Computed properties of SrScSb (P4/nmm)

SrScSb was modelled from SrScSn (P4/nmm) by replacing Sn by Sb.

How was it computed?
Our DFT code relaxed the cell in PBEsol, with our DFT code's soft PAW datasets, plane waves to 420 eV, Gaussian smearing of 0.1 eV. A copy was also relaxed with the machine-learned potential PET-OMAD-S.

Computing times, on virtual CPUs of a shared Intel Xeon server
Method | k-points | One run
PBEsol (our DFT code) | 8×8×5 | 37 s on 1 CPU
r2SCAN (our DFT code) | 8×8×5 | 1.7 min on 1 CPU
HSE06 (our DFT code) | 7×7×4 | 1.8 min on 4 CPUs
HSEsol (our DFT code) | 7×7×4 | 1.8 min on 4 CPUs
PET-OMAD-S | n/a | under 1 s on 1 CPU
One run is the wall time to compute the 6-atom cell from scratch, at fixed geometry with those k-points, plus any analysis of its bands, orbitals and charges, which differs between methods.

The plasma energy is the unscreened one, from the bands' slopes on the Fermi surface, which was sampled on a fine grid of its own, and not on the k-mesh. It is not the plasmon's energy, which is shifted by transitions between bands. Among metals that have been measured, Drude fits to optical data mostly come within 10% of such values for simple and noble metals. They are up to about 40% lower for transition metals and their compounds, and lower still for strongly correlated ones. The mean over directions is a root mean square. The product ρλ of resistivity and mean free path follows from the Fermi surface alone, which was sampled on a fine grid of its own, and not on the k-mesh. It assumes one mean free path λ for all electrons, and gives neither ρ nor λ by itself. The smaller it is, the less resistivity a thin film's or wire's surfaces add. As a guide to real films it is rough: among metals that have been measured, fits to resistivity against thickness match it for some, and are larger for most, at times tenfold. The mean over directions is a harmonic one.

Where are the atoms?
The crystal is tetragonal (P4/nmm). Its primitive cell in POSCAR format:
SrScSb
1.0
4.5248 0 0
0 4.5248 0
0 0 8.53
Sc Sr Sb
2 2 2
Direct
0 0 0
0.5 0.5 0
0.5 0 0.3455
0 0.5 0.6545
0.5 0 0.7665
0 0.5 0.2335

What does the calculation predict?
Method | Formation energy (eV/atom) | Volume per atom (Å³) | Drude plasma energy (mean over directions), in eV | Resistivity times mean free path, ρλ (mean over directions), in 10⁻¹⁶ Ω m²
PBEsol | −0.818 | 29.11 | 1.96 | 26.3
PET-OMAD-S | −0.848 | 28.94 | n/a | n/a

It has no band gap in PBEsol, and the states at the Fermi level are mainly Sc d. It has none in HSE06 or HSEsol either. GAM in the program VASP disagrees on the formation energy, giving −0.440 eV/atom. r2SCAN in our DFT code disagrees on the resistivity times mean free path, ρλ (mean over directions), giving 36.9 × 10⁻¹⁶ Ω m².

What is known of its stability?
At 0 K, PBEsol finds no imaginary vibration in a supercell of 108 atoms.